Relaxed structures: NiZnSn2

Films of NiZnSn2 with (10-10) faces were cut to different thicknesses. Each has the bulk's composition, and bare surfaces. The in-plane lattice was held at the bulk's, and all atoms relaxed.

The (10-10) surface of NiZnSn2 (P-3m1), 3.7 Å film, relaxed in PBE (VASP):
4
Lattice="4.241 0 0 0 5.0725 0 0 0 15.4485" pbc="T T F"
Sn 0 1.424 6.749
Zn 2.12 0 7.724
Ni 2.12 2.536 7.724
Sn 0 3.649 8.7

The (10-10) surface of NiZnSn2 (P-3m1), 7.3 Å film, relaxed in PBE (VASP):
8
Lattice="4.241 0 0 0 5.0725 0 0 0 19.1213" pbc="T T F"
Sn 0 1.403 6.675
Zn 2.12 4.876 7.603
Ni 2.12 2.328 7.816
Sn 0 3.574 8.829
Sn 2.12 1.499 10.292
Ni 0 2.745 11.305
Zn 0 0.197 11.519
Sn 2.12 3.67 12.446

The (10-10) surface of NiZnSn2 (P-3m1), 11.0 Å film, relaxed in PBE (VASP):
12
Lattice="4.241 0 0 0 5.0725 0 0 0 22.7942" pbc="T T F"
Sn 0 1.422 6.668
Zn 2.12 4.9 7.701
Ni 2.12 2.353 7.806
Sn 0 3.526 8.886
Sn 2.12 1.438 10.227
Zn 0 0 11.397
Ni 0 2.536 11.397
Sn 2.12 3.634 12.567
Sn 0 1.546 13.908
Ni 2.12 2.719 14.988
Zn 2.12 0.172 15.093
Sn 0 3.65 16.126

The (10-10) surface of NiZnSn2 (P-3m1), 14.7 Å film, relaxed in PBE (VASP):
16
Lattice="4.241 0 0 0 5.0725 0 0 0 26.467" pbc="T T F"
Sn 0 1.422 6.625
Zn 2.12 4.895 7.675
Ni 2.12 2.351 7.783
Sn 0 3.516 8.883
Sn 2.12 1.42 10.213
Ni 0 2.503 11.394
Zn 0 5.028 11.399
Sn 2.12 3.572 12.613
Sn 0 1.5 13.854
Zn 2.12 0.044 15.068
Ni 2.12 2.569 15.073
Sn 0 3.653 16.254
Sn 2.12 1.557 17.584
Ni 0 2.721 18.683
Zn 0 0.177 18.792
Sn 2.12 3.65 19.842
